Sn5C3 (I-42m)

Sn5C3 was modelled from Si5C3 (I-42m; itself made from Si by substitution) by replacing Si by Sn.

How was it computed?
Structure relaxed by r2SCAN in the program VASP. Also run on that structure: the hybrid PBE0 (VASP). Relaxed separately: PBEsol (Quantum ESPRESSO) and the machine-learned potential PET-OMat-S+D3(BJ).

Computing times, on virtual CPUs of a shared Intel Xeon server
Method | k-points | One run
r2SCAN (VASP) | 8×8×8 | not given
PBEsol (Quantum ESPRESSO) | 8×8×8 | 3.1 min on 8 CPUs
SCAN+rVV10 (VASP) | 8×8×8 | not given
PBE0 (VASP) | 4×4×4 | not given
HSE06 (VASP) | 4×4×4 | not given
PET-OMat-S+D3(BJ) | n/a | under 1 s on 1 CPU
One run is the wall time to compute the 8-atom cell from scratch, at fixed geometry with those k-points, plus any analysis of its bands, orbitals and charges, which differs between methods.

The formation energy's elemental references include diamond-cubic C. The hardness isn't simulated, but is estimated as 0.151 times the shear modulus, by Teter's empirical rule. In tests on known covalent crystals, that was typically within 20% of the measured hardness, and at times 50% off. It leaves out the hardening of real samples by alloying, dopants and other defects. PBE0 is a global hybrid on PBE. PBE0 typically makes a semiconductor's gap 0.5 eV too wide.

What does the calculation predict?
Property | r2SCAN | PBEsol | PET-OMat-S+D3(BJ) | PBE0
Band gap (eV) | 0.00 | 0.00 | n/a | 0.40
Formation energy (eV/atom) | 0.838 | 0.851 | 0.798 | n/a
Volume per atom (Å³) | 20.03 | 19.69 | 19.98 | n/a
Bulk modulus (GPa) | n/a | 93 | 87 | n/a
Vickers hardness estimate (GPa) | n/a | 7.8 | 7.5 | n/a
Shear modulus (GPa) | n/a | 51 | 50 | n/a
Debye temperature from elasticity (K) | n/a | 341 | 336 | n/a

It has no band gap in r2SCAN.

What is known of its stability?
At 0 K, PBEsol finds no imaginary vibration at the zone centre. In r2SCAN it is unstable against its elements.

Where are the atoms?
Tetragonal, I-42m (No. 121), with a = 5.480 Å, c = 10.673 Å
C 4d (0, 1/2, 1/4), 2b (0, 0, 1/2)
Sn 8i (0.214, 0.214, 0.3620), 2a (0, 0, 0)